Relaxed structures: ScGeSbTe4

In ScGeSbTe4, every Sb atom was replaced by Ga or In. Each began in the structure of ScGeSbTe4, and the atoms and the lattice relaxed within its symmetry.

ScGeSbTe4 (I-4m2), unstable to distortion according to a learned potential, relaxed in PBEsol (GPAW):
{"group": "I-4m2", "cell": {"a": 5.942, "c": 11.676}, "sites": [["Ge", "2c", 0, 0.5, 0.25], ["Sb", "2a", 0, 0, 0], ["Sc", "2b", 0, 0, 0.5], ["Te", "4e", 0, 0, 0.2581], ["Te", "4f", 0, 0.5, 0.5007]]}

ScGeGaTe4 (I-4m2), unstable to distortion according to a learned potential, relaxed in PBEsol (GPAW):
{"group": "I-4m2", "cell": {"a": 5.776, "c": 11.446}, "sites": [["Ga", "2a", 0, 0, 0], ["Ge", "2c", 0, 0.5, 0.25], ["Sc", "2b", 0, 0, 0.5], ["Te", "4e", 0, 0, 0.2524], ["Te", "4f", 0, 0.5, 0.501]]}

ScGeInTe4 (I-4m2), unstable to distortion according to a learned potential, relaxed in PBEsol (GPAW):
{"group": "I-4m2", "cell": {"a": 5.892, "c": 11.606}, "sites": [["Ge", "2c", 0, 0.5, 0.25], ["In", "2a", 0, 0, 0], ["Sc", "2b", 0, 0, 0.5], ["Te", "4e", 0, 0, 0.2575], ["Te", "4f", 0, 0.5, 0.0006]]}

ScGeGaTe4 (F222), held on the lattice of ScGeSbTe4, relaxed in PBEsol (GPAW):
{"group": "F222", "cell": {"a": 8.393, "b": 8.395, "c": 11.688}, "sites": [["Ga", "4a", 0, 0, 0], ["Ge", "4d", 0.25, 0.25, 0.75], ["Sc", "4b", 0, 0, 0.5], ["Te", "8g", 0, 0, 0.2552], ["Te", "8h", 0.25, 0.25, 0.503]]}
